Computed properties of Ta4ZrRh (P4/mmm)

Ta4ZrRh was derived from Hf4ZrRh (P4/mmm) by replacing Hf by Ta.

Method
We optimised the atoms and lattice with plane-wave r2SCAN in our DFT code, keeping the symmetry. For comparison we relaxed it with the hybrid HSE06 (our DFT code).

Computing times, on virtual CPUs of a shared AMD EPYC server
Method | k-points | One run
r2SCAN (our DFT code) | 12×12×3 | 40 s on 1 CPU
r2SCAN+SOC (our DFT code) | 12×12×3 | 86 s on 1 CPU
TM (VASP) | 12×12×3 | not given
HSE06 (our DFT code) | 10×10×3 | 44 s on 4 CPUs
HISS (our DFT code) | 10×10×3 | 47 s on 4 CPUs
One run is the wall time to compute the 6-atom cell from scratch, at fixed geometry with those k-points, plus any analysis of its bands, orbitals and charges, which differs between methods.

The plasma energy is the unscreened one, from the bands' slopes on the Fermi surface, which was sampled on a fine grid of its own, and not on the k-mesh. It is not the plasmon's energy, which is shifted by transitions between bands. Among metals that have been measured, Drude fits to optical data mostly come within 10% of such values for simple and noble metals. They are up to about 40% lower for transition metals and their compounds, and lower still for strongly correlated ones. The mean over directions is a root mean square, and can be far from the value in any one direction: here the values in the basal plane and along c differ by a factor of up to 1.5. Spin-orbit coupling can matter with Ta: in tests on metals with 5d elements, it lowered the plasma energy by 5% typically and 17% at most. The resistivity is only the part that phonons cause in a perfect, ordered crystal, by the Boltzmann equation with harmonic phonons and no thermal expansion. In tests, half of 74 compounds measured 1.1 to 2 times r2SCAN's value, or 1.2 to 2.1 times PBEsol's, in part from their defects. A quarter measured more, carbides often several times as much, and a few about a third less than was computed. Spin-orbit coupling is left out, and can matter with Ta: in tests with Ta, W, Re, Ir and Pt, leaving it out put the resistivity 4 to 36% low. With a mean free path under about 3 nm a real metal's resistivity begins to saturate. That is left out, and may be why PBEsol puts titanium's and vanadium's about 25% high. Vanadium's is 60% high in r2SCAN, which makes its coupling too strong. The mean over directions is the inverse of the mean conductivity, and is near a polycrystal's value. HSE06 tends to make a metal's bands too wide and its moments too large, so a GGA is often nearer to measurement.

Structure
{"space_group": "P4/mmm (No. 123)", "abc_angstrom": [3.269, 3.269, 10.092], "angles": [90, 90, 90], "sites": [["Zr", "1a", 0, 0, 0], ["Rh", "1d", 0.5, 0.5, 0.5], ["Ta", "2g", 0, 0, 0.3443], ["Ta", "2h", 0.5, 0.5, 0.1853]]}

Properties
Method | Formation energy (eV/atom) | Volume per atom (Å³) | Resistivity from phonons at 300 K (mean over directions), in μΩ cm | Drude plasma energy (mean over directions), in eV
r2SCAN | −0.100 | 17.97 | 41.8 | 5.24
HSE06 | −0.137 | 17.98 | n/a | n/a

It has no band gap in r2SCAN, and the states at the Fermi level are mainly Ta d. It has none in HSE06 or HISS either.

Stability
At 0 K, r2SCAN finds no imaginary vibration in a supercell of 192 atoms, though the machine-learned potential PET-OMat-S finds almost no stiffness against one strain.